Tetragonal SrCaTiRuO6 from first principles

SrCaTiRuO6 was modelled from Sr2TiRuO6 (P4/mmm; itself made from SrTiO3 by substitution) by making a 1 + 1 superlattice of Sr and Ba (001) planes, then replacing Ba by Ca.

Method
Structure relaxed by PBE in the program VASP. Also run on that structure: LAK (VASP). Relaxed separately: the machine-learned potential MACE-MPA-0.

Computing times, on virtual CPUs of a shared server
Method | k-points | One run
PBE (VASP) | 7×7×4 | 3.3 min on 2 CPUs
LAK (VASP) | 7×7×4 | 10 min on 2 CPUs
MACE-MPA-0 | n/a | under 1 s on 1 CPU
One run is the wall time to compute the 10-atom cell from scratch, at fixed geometry with those k-points, plus any analysis of its bands, orbitals and charges, which differs between methods.

A machine-learned potential finds that this structure, once disturbed, distorts and gains at least 39 meV per atom. The density of states is a broadened average over interpolated bands, and can be 20% or more from the value at the Fermi level itself. In a related crystal, the spin moment per atom still moved on a denser k-mesh. PBE often misses the gap of magnetic compounds like this one. Bulk SrCaTiRuO6 was computed with parallel spins. At its relaxed geometry under PBE, one antiparallel start ends within 15 meV per magnetic atom, so the true order is left open.

Structure
The crystal is tetragonal (P4mm). Its primitive cell in extended XYZ format, in Å:
10
Lattice="0 -2.7573 2.7573 0 2.7573 2.7573 -7.9134 0 0" pbc="T T T"
O -5.959 0 2.757
O -3.982 -1.379 1.379
O -3.982 1.379 1.379
O -1.927 0 2.757
O -7.856 -1.379 1.379
O -7.856 1.379 1.379
Ti -7.882 0 2.757
Ca -6.063 0 0
Sr -1.963 0 0
Ru -3.969 0 2.757

Properties
Formation energy (eV/atom): PBE gives −2.456, MACE-MPA-0 gives −2.568
Spin moment per atom (μB): PBE gives 0.01, LAK gives 0.20
Volume per atom (Å³): PBE gives 12.03, MACE-MPA-0 gives 12.19
Density of states at E_F (states/eV per atom): PBE gives 0.36, LAK gives 0.11

It has no band gap in PBE, and the states at the Fermi level are mainly Ru d and O p.

Stability
At 0 K, MACE-MPA-0 finds it unstable, with imaginary vibration at the zone centre (down to 80i cm⁻¹).